In7N3Sb4 (R3)

In7N3Sb4 was derived from Ga7N3As4 (R3; itself made from GaAs by substitution) by replacing As by Sb, then replacing Ga by In.

r2SCAN: meta-GGA DFT (our DFT code), gave the structure
HSE06: hybrid DFT (our DFT code), relaxed for itself
PBEsol: plane-wave DFT (our DFT code), relaxed for itself
PET-OMat-S: machine-learned potential, relaxed for itself

Computing times, on virtual CPUs of a shared AMD EPYC server
Method | k-points | One run
r2SCAN (our DFT code) | 5×5×5 | 1.9 min on 1 CPU
PBEsol (our DFT code) | 5×5×5 | 70 s on 1 CPU
rSCAN (VASP) | 5×5×5 | not given
v2-sregTM (VASP) | 5×5×5 | not given
HSE06 (our DFT code) | 5×5×5 | 1.8 min on 8 CPUs
PET-OMat-S | n/a | under 1 s on 1 CPU
One run is the wall time to compute the 14-atom cell from scratch, at fixed geometry with those k-points, plus any analysis of its bands, orbitals and charges, which differs between methods.

HSE06 tends to make a metal's bands too wide and its moments too large, so a GGA is often nearer to measurement. The density of states is a broadened average over interpolated bands, and can be 20% or more from the value at the Fermi level itself.

{"space_group": "R3 (No. 146, hexagonal axes)", "abc_angstrom": [10.869, 10.869, 10.124], "angles": [90, 90, 120], "sites": [["N", "9b", 0.1398, 0.4427, 0.2472], ["In", "3a", 0, 0, 0.0255], ["In", "9b", 0.1725, 0.1998, 0.6272], ["In", "9b", 0.0813, 0.4113, 0.0321], ["Sb", "3a", 0, 0, 0.2993], ["Sb", "9b", 0.4153, 0.2728, 0.2353]]}

Property | r2SCAN | HSE06 | PBEsol | PET-OMat-S
Formation energy (eV/atom) | 0.017 | 0.112 | 0.122 | 0.124
Volume per atom (Å³) | 24.66 | 24.44 | 24.24 | 25.44
Bulk modulus (GPa) | n/a | n/a | 67 | 58
Density of states within 0.4 eV of E_F (states/eV per atom) | 0.21 | 0.20 | 0.22 | n/a
Shear modulus (GPa) | n/a | n/a | 24 | 25
Debye temperature from elasticity (K) | n/a | n/a | 223 | 226
Highest phonon at Γ (cm⁻¹) | 475 | 486 | 478 | 441

It has no band gap in r2SCAN. It has none in HSE06 either.

At 0 K, r2SCAN finds no imaginary vibration at the zone centre.